Orthorhombic Fe3Co5B4 from first principles

The starting structure is that of Co2B (I4/mcm), with 3/8 of the Co replaced by Fe in one ordered arrangement.

Method
The geometry is from PBE (VASP, 520 eV cutoff) under symmetry constraints. Values from the machine-learned potential PET-OMat-S follow a separate relaxation.

Computing times, on virtual CPUs of a shared server
Method | k-points | One run
PBE (VASP) | 5×9×9 | 3 min on 16 CPUs
PET-OMat-S | n/a | under 1 s on 1 CPU
One run is the wall time to compute the 12-atom cell from scratch, at fixed geometry with those k-points, plus any analysis of its bands, orbitals and charges, which differs between methods.

The density of states is a broadened average over interpolated bands, and can be 20% or more from the value at the Fermi level itself. Bulk Fe3Co5B4 was computed with parallel spins. At its relaxed geometry under PBE, one antiparallel start ends about 70 meV per magnetic atom higher, and no other order was tried.

Structure
The crystal is orthorhombic (Amm2). Its primitive cell in extended XYZ format, in Å:
12
Lattice="0 7.1529 0 2.1067 0 -3.5105 -2.1067 0 -3.5105" pbc="T T T"
B -1.099 5.379 -3.505
B 1.099 5.379 -3.505
B 1.099 1.774 -3.505
B -1.099 1.774 -3.505
Fe 0 3.576 -2.916
Fe 0 3.576 -0.576
Fe 0 0 -4.111
Co 0 2.388 -5.237
Co 0 4.765 -5.237
Co 0 5.96 -1.79
Co 0 1.193 -1.79
Co 0 0 -6.452

Stability
At 0 K, PET-OMat-S finds no imaginary vibration in a supercell of 48 atoms.

Properties
Property | PBE | PET-OMat-S
Formation energy (eV/atom) | −0.273 | −0.279
Spin moment per atom (μB) | 0.92 | n/a
Volume per atom (Å³) | 8.82 | 8.79
Bulk modulus (GPa) | n/a | 242
Density of states within 0.4 eV of E_F (states/eV per atom) | 0.89 | n/a

It has no band gap in PBE, and the states at the Fermi level are mainly Co d and Fe d.